Relaxed structures: PbGeTeO6

In PbGeTeO6, every Ge atom was replaced by Si, Ti or Sn. Each began in the structure of PbGeTeO6, and the atoms and the lattice relaxed within its symmetry.

PbGeTeO6 (P-6c2), relaxed in r2SCAN (VASP):
{"group": "P-6c2", "cell": {"a": 5.096, "c": 10.991}, "sites": [["Ge", "2a", 0, 0, 0], ["O", "12l", 0.0463, 0.3299, 0.0978], ["Pb", "2f", "2/3", "1/3", 0.25], ["Te", "2c", "1/3", "2/3", 0]]}

PbGeTeO6 (P-6c2), relaxed in PBEsol (VASP):
{"group": "P-6c2", "cell": {"a": 5.114, "c": 10.918}, "sites": [["Ge", "2a", 0, 0, 0], ["O", "12l", 0.0454, 0.3285, 0.0994], ["Pb", "2f", "2/3", "1/3", 0.25], ["Te", "2c", "1/3", "2/3", 0]]}

PbGeTeO6 (P-6c2), relaxed in mBEEF (VASP):
{"group": "P-6c2", "cell": {"a": 5.102, "c": 11.035}, "sites": [["Ge", "2a", 0, 0, 0], ["O", "12l", 0.047, 0.3295, 0.097], ["Pb", "2f", "2/3", "1/3", 0.25], ["Te", "2c", "1/3", "2/3", 0]]}

PbSiTeO6 (P-6c2), relaxed in PBEsol (VASP):
{"group": "P-6c2", "cell": {"a": 4.986, "c": 10.939}, "sites": [["O", "12l", 0.0396, 0.3133, 0.0959], ["Pb", "2f", "2/3", "1/3", 0.25], ["Si", "2a", 0, 0, 0], ["Te", "2c", "1/3", "2/3", 0]]}

PbSiTeO6 (P-6c2), relaxed in mBEEF (VASP):
{"group": "P-6c2", "cell": {"a": 4.97, "c": 11.078}, "sites": [["O", "12l", 0.0412, 0.3147, 0.0936], ["Pb", "2f", "2/3", "1/3", 0.25], ["Si", "2a", 0, 0, 0], ["Te", "2c", "1/3", "2/3", 0]]}

PbTiTeO6 (P-6c2), relaxed in PBEsol (VASP):
{"group": "P-6c2", "cell": {"a": 5.215, "c": 10.728}, "sites": [["O", "12l", 0.0512, 0.3368, 0.1014], ["Pb", "2f", "2/3", "1/3", 0.25], ["Te", "2c", "1/3", "2/3", 0], ["Ti", "2a", 0, 0, 0]]}

PbTiTeO6 (P-6c2), relaxed in mBEEF (VASP):
{"group": "P-6c2", "cell": {"a": 5.216, "c": 10.883}, "sites": [["O", "12l", 0.0533, 0.3391, 0.0989], ["Pb", "2f", "2/3", "1/3", 0.25], ["Te", "2c", "1/3", "2/3", 0], ["Ti", "2a", 0, 0, 0]]}
